Relaxed structures: W2IrRh

In W2IrRh, every Rh atom was replaced by Cu, Ru or Pt. Each began in the structure of W2IrRh, and the atoms and the lattice relaxed within its symmetry.

W2IrRh (Cmmm), relaxed in optB88-vdW (Quantum ESPRESSO):
{"group": "Cmmm", "cell": {"a": 5.529, "b": 7.86, "c": 2.768}, "sites": [["Ir", "2d", 0, 0, 0.5], ["Rh", "2c", 0, 0.5, 0.5], ["W", "4e", 0.25, 0.25, 0]]}

W2IrCu (Cmmm), relaxed in PBEsol (our DFT code):
{"group": "Cmmm", "cell": {"a": 5.33, "b": 7.909, "c": 2.699}, "sites": [["Cu", "2c", 0, 0.5, 0.5], ["Ir", "2d", 0, 0, 0.5], ["W", "4e", 0.25, 0.25, 0]]}

W2IrCu (Cmmm), relaxed in optB88-vdW (Quantum ESPRESSO):
{"group": "Cmmm", "cell": {"a": 5.377, "b": 7.995, "c": 2.725}, "sites": [["Cu", "2c", 0, 0.5, 0.5], ["Ir", "2d", 0, 0, 0.5], ["W", "4e", 0.25, 0.25, 0]]}

W2IrRu (Cmmm), relaxed in optB88-vdW (Quantum ESPRESSO):
{"group": "Cmmm", "cell": {"a": 5.571, "b": 7.773, "c": 2.783}, "sites": [["Ir", "2d", 0, 0, 0.5], ["Ru", "2c", 0, 0.5, 0.5], ["W", "4e", 0.25, 0.25, 0]]}

W2IrPt (Cmmm), relaxed in optB88-vdW (Quantum ESPRESSO):
{"group": "Cmmm", "cell": {"a": 5.506, "b": 8.091, "c": 2.756}, "sites": [["Ir", "2d", 0, 0, 0.5], ["Pt", "2c", 0, 0.5, 0.5], ["W", "4e", 0.25, 0.25, 0]]}
